Monoclinic Ni2GaSnAl from first principles

Ni2GaSnAl was derived from Ni2Ga2Al (P-3m1) by making a 1 + 1 superlattice of Ga and Sn (11-20) planes (on the ordered crystal's own axes), then rearranging the Sn and Ga atoms into a pattern of space group P21/m.

Method
The geometry is from r2SCAN (our DFT code, 500 eV cutoff) under symmetry constraints. Single-point runs followed with the hybrid HSE06 (our DFT code). Values from PBEsol (our DFT code) follow a separate relaxation.

Computing times, on virtual CPUs of a shared AMD EPYC server
Method | k-points | One run
r2SCAN (our DFT code) | 8×7×5 | 1.9 min on 1 CPU
r2SCAN (VASP) | 8×7×5 | not given
PBEsol (our DFT code) | 8×7×5 | 67 s on 1 CPU
mBEEF (VASP) | 8×7×5 | not given
r2SCAN+rVV10 (our DFT code) | 8×7×5 | 1.8 min on 1 CPU
HSE06 (our DFT code) | 8×7×5 | 4.4 min on 8 CPUs
HISS (our DFT code) | 8×7×5 | 92 s on 8 CPUs
One run is the wall time to compute the 10-atom cell from scratch, at fixed geometry with those k-points, plus any analysis of its bands, orbitals and charges, which differs between methods.

The properties listed below are for a state with no moment on Ni. HSE06 tends to make a metal's bands too wide and its moments too large, so a GGA is often nearer to measurement. The density of states is a broadened average over interpolated bands, and can be 20% or more from the value at the Fermi level itself. The k-mesh alone can make changes of about 3% in the density of states, so its trend here is hardly resolved.

Structure
{"space_group": "P21/m (No. 11)", "abc_angstrom": [4.986, 4.107, 7.294], "angles": [90, 91.03, 90], "sites": [["Al", "2e", 0.9705, 0.25, 0.2549], ["Ni", "2e", 0.1435, 0.25, 0.9203], ["Ni", "2e", 0.1388, 0.75, 0.4235], ["Sn", "2e", 0.3543, 0.75, 0.1079], ["Ga", "2e", 0.3483, 0.25, 0.5592]]}

Stability
At 0 K, PBEsol finds no imaginary vibration at the zone centre. In r2SCAN another ordering, of space group Cm, lies 20 meV/atom lower.

Properties
Property | Method and value
Formation energy (eV/atom) | r2SCAN gives −0.357, PBEsol gives −0.404
Volume per atom (Å³) | r2SCAN gives 14.93, PBEsol gives 14.84
Bulk modulus (GPa) | PBEsol gives 130
Density of states within 0.4 eV of E_F (states/eV per atom) | r2SCAN gives 0.23, HSE06 gives 0.18, PBEsol gives 0.25

It has no band gap in r2SCAN. It has none in HSE06 or HISS either.